Magnetic moments of Fe3CuSbP (Pmc21)

The starting structure is that of Mn3NiP2 (Pmc21), with Mn replaced by Fe, the P on one of its sites replaced by Sb, and Ni replaced by Cu.

Method
VASP relaxed the atoms and the lattice in PBE, with PBE PAW potentials (P, Fe_pv, Cu, Sb), a 520 eV cutoff, Gaussian smearing of 0.1 eV and 7×4×5 k-points along the computed cell's own vectors. The spins are collinear and spin–orbit coupling is left out, so no moment has an orbital part. An atom's moment is the part within a sphere round it, so the atoms' moments needn't add up to the cell's. In a test, such moments on V to Ni lay typically 0.2 to 0.4 μB from measured ordered moments. In a test, a search of spin orders like the one below ended with antiparallel spins for three in four known antiferromagnets, and with parallel ones for seven in eight ferromagnets.

Computing times, on virtual CPUs of a shared Intel Xeon server
Method | k-points | Work | Runs | Total CPU time
PBE (VASP) | 7×4×5 | 1 cell of 12 atoms, relaxed | 7 | 4.4 h
A total includes any relaxation, mostly from another method's geometry, and further runs for band edges, spin states, other properties or references, whose cells and meshes can differ.

The PBE formation energy is against the pure elements, each relaxed by the same method, and has no fitted corrections. In a test on known compounds, such values lay typically 0.05 eV per atom from measured enthalpies, and over 0.18 in one case of ten.

Structure
The crystal is orthorhombic, Pmc21 (No. 26), with a = 3.663 Å, b = 7.238 Å, c = 6.089 Å. These and the sites are of the conventional cell, and the computed one has 12 atoms.

Element | Site | Position | Spin moment in PBE (μB)
P | 2b | 1/2, 0.3521, 0.2649 | −0.02
Fe | 2a | 0, 0.2216, 0.1482 | 0.32
Fe | 2b | 1/2, 0.0889, 0.4502 | 1.42
Fe | 2a | 0, 0.5842, 0.0117 | 2.24
Cu | 2b | 1/2, 0.6502, 0.3742 | 0.00
Sb | 2a | 0, 0.1150, 0.7508 | −0.05

Results
Net spin moment of the 12-atom cell: PBE gives 7.60 μB
Formation energy: PBE gives 0.041 eV/atom
Volume: PBE gives 13.46 Å³ per atom

In PBE the state given has parallel spins, and no gap or one of under 0.1 eV. Its spins started with sizes of 3 μB on Fe. The crystal was first relaxed from a start with parallel spins, and two other patterns of signs were then tried at that geometry. The first state is the one given. The nearest other had antiparallel spins that cancel, and lay 11 meV per atom of Fe above it. An order that wasn't tried may lie lower. The relaxation kept the symmetry of the atoms and their starting spins. Any distortions of under 0.02 Å were then averaged out.

As the formation energy is positive, the crystal is unstable against its elements in this method.